Relaxed structures: CuBiS2

Films of CuBiS2 with (11-20) faces were cut to different thicknesses. Each has the bulk's composition, and bare surfaces. Indices refer to the conventional cell of the ordered crystal (R-3m). The in-plane lattice was held at the bulk's, and all atoms relaxed.

CuBiS2 (R-3m), relaxed in HSE06 (VASP):
{"group": "R-3m", "cell": {"a": 4.196, "c": 21.457}, "sites": [["Bi", "3a", 0, 0, 0], ["Cu", "3b", 0, 0, 0.5], ["S", "6c", 0, 0, 0.4006]]}

The (11-20) surface of CuBiS2 (R-3m), 4.2 Å film, relaxed in HSE06 (VASP):
8
Lattice="7.5519 0.0054 0 -2.3348 6.88 0 0 0 15.0841" pbc="T T F"
S 5.786 0.661 6.692
Bi -1.167 3.44 6.696
S -0.569 6.225 6.692
Cu 3.776 0.003 7.078
Cu 2.609 3.443 8.006
Bi 0 0 8.388
S 0.598 2.785 8.393
S 4.619 4.101 8.393

The (11-20) surface of CuBiS2 (R-3m), 4.2 Å film, relaxed in PBEsol (GPAW):
8
Lattice="7.5052 0.0052 0 -2.3205 6.8377 0 0 0 15.0841" pbc="T T F"
S 5.731 0.647 6.695
Bi -1.16 3.419 6.672
S -0.547 6.196 6.695
Cu 3.753 0.003 7.113
Cu 2.592 3.421 7.972
Bi 0 0 8.412
S 0.614 2.777 8.39
S 4.571 4.065 8.39

The (11-20) surface of CuBiS2 (R-3m), 4.2 Å film, relaxed in r2SCAN (VASP):
8
Lattice="7.5428 0.0052 0 -2.3321 6.8721 0 0 0 15.0841" pbc="T T F"
S 5.756 0.643 6.705
Bi -1.166 3.436 6.67
S -0.545 6.234 6.705
Cu 3.771 0.003 7.113
Cu 2.605 3.439 7.971
Bi 0 0 8.414
S 0.621 2.798 8.379
S 4.59 4.079 8.379

The (11-20) surface of CuBiS2 (R-3m), 6.3 Å film, relaxed in HSE06 (VASP):
12
Lattice="7.5519 0.0054 0 -2.3348 6.88 0 0 0 17.1682" pbc="T T F"
S 5.742 0.819 6.626
Bi -1.167 3.44 6.637
S -0.525 6.067 6.626
Cu 3.776 0.003 6.94
Bi 0 0 8.584
S 0.558 2.813 8.584
Cu 2.609 3.443 8.584
S 4.66 4.072 8.584
Cu 3.776 0.003 10.228
S 5.742 0.819 10.542
Bi -1.167 3.44 10.531
S -0.525 6.067 10.542

The (11-20) surface of CuBiS2 (R-3m), 6.3 Å film, relaxed in PBEsol (GPAW):
12
Lattice="7.5052 0.0052 0 -2.3205 6.8377 0 0 0 17.1682" pbc="T T F"
Bi -1.16 3.419 6.638
S 5.649 0.806 6.678
S -0.465 6.037 6.678
Cu 3.753 0.003 7.259
Bi 0 0 8.584
S 0.583 2.779 8.584
Cu 2.592 3.421 8.584
S 4.601 4.064 8.584
Cu 3.753 0.003 9.909
S 5.649 0.806 10.49
Bi -1.16 3.419 10.53
S -0.465 6.037 10.49

The (11-20) surface of CuBiS2 (R-3m), 6.3 Å film, relaxed in r2SCAN (VASP):
12
Lattice="7.5428 0.0052 0 -2.3321 6.8721 0 0 0 17.1682" pbc="T T F"
Bi -1.166 3.436 6.628
S 5.675 0.808 6.664
S -0.464 6.07 6.664
Cu 3.771 0.003 7.226
Bi 0 0 8.584
S 0.587 2.804 8.584
Cu 2.605 3.439 8.584
S 4.623 4.073 8.584
Cu 3.771 0.003 9.942
S 5.675 0.808 10.504
Bi -1.166 3.436 10.54
S -0.464 6.07 10.504

The (11-20) surface of CuBiS2 (R-3m), 8.3 Å film, relaxed in HSE06 (VASP):
16
Lattice="7.5519 0.0054 0 -2.3348 6.88 0 0 0 19.2523" pbc="T T F"
S 5.778 0.692 6.496
Bi -1.167 3.44 6.521
S -0.561 6.194 6.496
Cu 3.776 0.003 6.854
Cu 2.609 3.443 7.93
Bi 0 0 8.237
S 0.59 2.798 8.258
S 4.627 4.088 8.258
S 5.795 0.648 10.995
Bi -1.167 3.44 11.016
S -0.578 6.238 10.995
Cu 3.776 0.003 11.323
Cu 2.609 3.443 12.398
Bi 0 0 12.731
S 0.607 2.754 12.756
S 4.61 4.132 12.756

The (11-20) surface of CuBiS2 (R-3m), 8.3 Å film, relaxed in PBEsol (GPAW):
16
Lattice="7.5052 0.0052 0 -2.3205 6.8377 0 0 0 19.2523" pbc="T T F"
S 5.712 0.691 6.59
Bi -1.16 3.419 6.595
S -0.528 6.152 6.59
Cu 3.753 0.003 7.008
Cu 2.592 3.421 8.06
Bi 0 0 8.355
S 0.6 2.785 8.364
S 4.584 4.058 8.364
S 5.745 0.639 10.888
Bi -1.16 3.419 10.897
S -0.56 6.204 10.888
Cu 3.753 0.003 11.193
Cu 2.592 3.421 12.245
Bi 0 0 12.657
S 0.633 2.733 12.662
S 4.552 4.11 12.662

The (11-20) surface of CuBiS2 (R-3m), 8.3 Å film, relaxed in r2SCAN (VASP):
16
Lattice="7.5428 0.0052 0 -2.3321 6.8721 0 0 0 19.2523" pbc="T T F"
Bi -1.166 3.436 6.543
S 5.738 0.683 6.551
S -0.528 6.195 6.551
Cu 3.771 0.003 6.965
Cu 2.605 3.439 7.989
Bi 0 0 8.299
S 0.61 2.804 8.299
S 4.601 4.073 8.299
S 5.767 0.637 10.953
Bi -1.166 3.436 10.954
S -0.556 6.241 10.953
Cu 3.771 0.003 11.264
Cu 2.605 3.439 12.288
Bi 0 0 12.709
S 0.638 2.759 12.701
S 4.572 4.119 12.701
